Relaxed structures: FePd7

In FePd7, one Pd atom in 28 (next to 12 Pd) was replaced by Ni or Pt. All runs used one cell of 32 atoms, in which the atoms and the lattice relaxed.

FePd7 (Fmmm), spin-polarized, relaxed in r2SCAN:
{"group": "Fmmm", "cell": {"a": 5.512, "b": 5.514, "c": 15.438}, "sites": [["Fe", "4a", 0, 0, 0], ["Pd", "4b", 0, 0, 0.5], ["Pd", "8i", 0, 0, 0.2512], ["Pd", "16j", 0.25, 0.25, 0.1205]]}

FePd7 (Fmmm), spin-polarized, relaxed in PBEsol:
{"group": "Fmmm", "cell": {"a": 5.458, "b": 5.46, "c": 15.335}, "sites": [["Fe", "4a", 0, 0, 0], ["Pd", "4b", 0, 0, 0.5], ["Pd", "8i", 0, 0, 0.2511], ["Pd", "16j", 0.25, 0.25, 0.1208]]}

FePd7 (started in Fmmm), spin-polarized, relaxed in HSE06:
{"group": "C2/m", "cell": {"a": 5.521, "b": 5.519, "c": 8.208, "beta": 109.64}, "sites": [["Fe", "2a", 0, 0, 0], ["Pd", "2b", 0, 0.5, 0], ["Pd", "4i", 0.2487, 0.5, 0.4973], ["Pd", "8j", 0.1298, 0.25, 0.7598]]}

Ni substituting for Pd (next to 12 Pd) in FePd7 (Fmmm), 1 in 28, spin-polarized, relaxed in r2SCAN:
32
Lattice="-0.0028 -7.7786 -0.0006 7.7786 0.0028 0.0006 -1.9448 -1.9448 7.7024" pbc="T T T"
Fe -0.002 -7.778 0.008
Pd 1.945 -5.83 0
Pd 5.83 -1.946 0.005
Pd 1.949 -7.78 1.863
Pd 5.825 -7.775 1.866
Pd -0.004 -5.827 1.863
Pd 3.889 -5.812 1.875
Pd 1.963 -3.887 1.875
Pd 5.812 -3.889 1.878
Pd 0.001 -1.951 1.866
Pd 3.887 -1.964 1.878
Pd 1.966 -5.81 3.835
Pd 5.792 -5.792 3.836
Pd 1.984 -1.984 3.836
Pd 5.81 -1.966 3.835
Pd -0.002 -7.778 3.864
Pd 3.887 -7.776 3.866
Pd -0.001 -3.889 3.866
Ni 3.888 -3.888 3.884
Pd 1.945 -7.781 5.834
Pd 5.83 -7.776 5.836
Pd -0.005 -5.831 5.834
Pd 3.888 -5.816 5.825
Pd 1.96 -3.888 5.825
Pd 5.817 -3.884 5.828
Pd 3.892 -1.958 5.828
Pd 0 -1.946 5.836
Pd 3.886 -7.775 7.698
Fe -1.945 -5.834 7.7
Fe 1.942 -5.834 7.697
Pd 0.001 -3.89 7.698
Fe 1.945 -1.943 7.701

Ni substituting for Pd (next to 12 Pd) in FePd7 (Fmmm), 1 in 28, spin-polarized, relaxed in PBEsol:
32
Lattice="-0.0012 -7.703 -0.0005 7.703 0.0012 0.0005 -1.9256 -1.9256 7.6432" pbc="T T T"
Fe -0.001 -3.851 0.001
Pd 5.774 -1.927 0.006
Fe -0.001 -0.001 0.005
Fe 3.852 0 0.001
Pd 1.93 -7.704 1.853
Pd 5.771 -7.701 1.856
Pd -0.002 -5.771 1.853
Pd 3.852 -5.756 1.864
Pd 1.946 -3.85 1.864
Pd 5.756 -3.851 1.867
Pd 0.001 -1.931 1.856
Pd 3.85 -1.946 1.867
Pd -0.001 -7.703 3.835
Pd 3.851 -7.702 3.836
Pd 1.954 -5.748 3.804
Pd 5.747 -5.747 3.806
Pd 0 -3.851 3.836
Pd 1.954 -1.954 3.806
Pd 5.748 -1.954 3.807
Ni 3.852 -3.85 3.861
Pd 1.928 -7.704 5.786
Pd 5.773 -7.703 5.789
Pd -0.002 -5.773 5.786
Pd 3.852 -5.758 5.774
Pd 1.944 -3.85 5.774
Pd 5.759 -3.85 5.777
Pd -0.001 -1.929 5.789
Pd 3.852 -1.943 5.777
Pd 0.002 -7.7 7.642
Pd 3.848 -7.699 7.639
Fe 1.926 -5.776 7.636
Pd 0.002 -3.854 7.639

Ni substituting for Pd (next to 12 Pd) in FePd7 (Fmmm), 1 in 28, spin-polarized, relaxed in HSE06:
32
Lattice="-0.0068 -7.7987 -0.0002 7.7987 0.0068 0.0002 -1.9512 -1.9512 7.7135" pbc="T T T"
Fe -0.004 -7.796 0.018
Pd 5.846 -5.845 0.001
Pd 1.947 -1.946 0.001
Pd 5.847 -1.945 0.007
Pd 1.951 -7.801 1.861
Pd 5.837 -7.791 1.867
Pd -0.009 -5.84 1.861
Pd 3.896 -5.828 1.865
Pd 1.964 -3.896 1.865
Pd 5.825 -3.895 1.873
Pd 0.001 -1.955 1.867
Pd 3.897 -1.967 1.873
Pd 1.964 -5.828 3.833
Pd 5.802 -5.801 3.841
Pd 1.99 -1.99 3.841
Pd 5.832 -1.96 3.834
Pd -0.005 -7.797 3.878
Pd 3.891 -7.794 3.87
Pd -0.002 -3.901 3.87
Ni 3.894 -3.897 3.877
Pd 1.948 -7.801 5.849
Pd 5.837 -7.792 5.847
Pd -0.009 -5.844 5.849
Pd 3.888 -5.837 5.847
Pd 1.954 -3.903 5.847
Pd 5.836 -3.887 5.844
Pd 0 -1.955 5.847
Pd 3.905 -1.956 5.844
Pd -0.008 -7.799 7.711
Fe 1.941 -5.85 7.712
Fe -1.953 -5.85 7.708
Fe 1.949 -1.947 7.708

Pt substituting for Pd (next to 12 Pd) in FePd7 (Fmmm), 1 in 28, spin-polarized, relaxed in r2SCAN:
32
Lattice="-0.0015 -7.7933 -0.0003 7.7933 0.0015 0.0003 -1.9484 -1.9484 7.7292" pbc="T T T"
Fe 0 -7.792 0.002
Fe 3.894 -7.791 0.001
Pd 1.946 -5.846 -0.001
Fe 0.001 -3.898 0.001
Pd 5.846 -1.946 0.005
Pd 1.946 -7.793 1.863
Pd 5.845 -7.792 1.864
Pd -0.002 -5.846 1.863
Pd 3.896 -5.842 1.861
Pd 1.95 -3.896 1.861
Pd 5.842 -3.896 1.863
Pd 0 -1.947 1.864
Pd 3.896 -1.95 1.863
Pd 1.953 -5.839 3.845
Pd 5.838 -5.838 3.845
Pd 1.954 -1.954 3.845
Pd 5.839 -1.953 3.846
Pd -0.001 -7.793 3.885
Pd 3.896 -7.792 3.883
Pd -0.001 -3.896 3.883
Pt 3.896 -3.896 3.891
Pd 1.946 -7.793 5.865
Pd 5.844 -7.792 5.865
Pd -0.001 -5.846 5.865
Pd 3.896 -5.843 5.867
Pd 1.948 -3.896 5.867
Pd 5.844 -3.896 5.867
Pd 0 -1.947 5.865
Pd 3.896 -1.948 5.867
Pd 3.896 -7.793 7.726
Fe 1.946 -5.846 7.72
Pd -0.001 -3.896 7.726

Pt substituting for Pd (next to 12 Pd) in FePd7 (Fmmm), 1 in 28, spin-polarized, relaxed in PBEsol:
32
Lattice="-0.0012 -7.7205 -0.0004 7.7205 0.0012 0.0004 -1.93 -1.93 7.672" pbc="T T T"
Fe 0.001 -7.719 0.001
Fe 3.857 -7.718 0
Pd 1.929 -5.79 -0.001
Fe 0.001 -3.862 0
Pd 5.79 -1.929 0.005
Pd 1.928 -7.72 1.852
Pd 5.79 -7.719 1.853
Pd -0.001 -5.791 1.852
Pd 3.86 -5.788 1.853
Pd 1.932 -3.86 1.853
Pd 5.788 -3.86 1.854
Pd 0 -1.929 1.853
Pd 3.86 -1.931 1.854
Pd 1.933 -5.786 3.82
Pd 5.786 -5.786 3.82
Pd 1.933 -1.933 3.82
Pd 5.786 -1.933 3.82
Pd -0.001 -7.72 3.852
Pd 3.859 -7.719 3.852
Pd 0 -3.86 3.852
Pt 3.86 -3.859 3.858
Pd 1.928 -7.72 5.818
Pd 5.79 -7.719 5.818
Pd -0.001 -5.791 5.818
Pd 3.86 -5.789 5.82
Pd 1.93 -3.859 5.82
Pd 5.79 -3.859 5.82
Pd 0 -1.929 5.818
Pd 3.86 -1.93 5.82
Pd 3.86 -7.72 7.67
Fe 1.928 -5.791 7.664
Pd -0.001 -3.86 7.67

Pt substituting for Pd (next to 12 Pd) in FePd7 (Fmmm), 1 in 28, spin-polarized, relaxed in HSE06:
32
Lattice="-0.0036 -7.8089 0 7.8089 0.0036 0 -1.9531 -1.9531 7.7265" pbc="T T T"
Fe -0.002 -7.808 0.002
Pd 1.947 -7.808 1.859
Pd 5.855 -7.808 1.859
Pd -0.003 -5.858 1.859
Pd 3.902 -5.852 1.857
Pd 1.954 -3.904 1.857
Pd 5.852 -3.9 1.858
Pd -0.002 -1.95 1.859
Pd 3.905 -1.953 1.858
Pd 1.958 -5.847 3.844
Pd 5.846 -5.846 3.84
Pd 1.96 -1.96 3.84
Pd 5.848 -1.958 3.845
Pd -0.003 -7.809 3.889
Pd 3.901 -7.807 3.888
Pd -0.002 -3.904 3.888
Pt 3.903 -3.902 3.899
Pd 1.946 -7.81 5.868
Pd 5.855 -7.805 5.868
Pd -0.005 -5.859 5.868
Pd 3.902 -5.853 5.867
Pd 1.952 -3.903 5.867
Pd 5.853 -3.903 5.866
Pd 0.001 -1.95 5.868
Pd 3.902 -1.952 5.866
Fe 1.946 -9.759 7.725
Pd -0.004 -7.81 7.724
Pd 3.901 -7.808 7.721
Fe -1.954 -5.859 7.725
Fe 1.948 -5.857 7.72
Pd -0.003 -3.904 7.721
Pd 3.903 -3.902 7.726
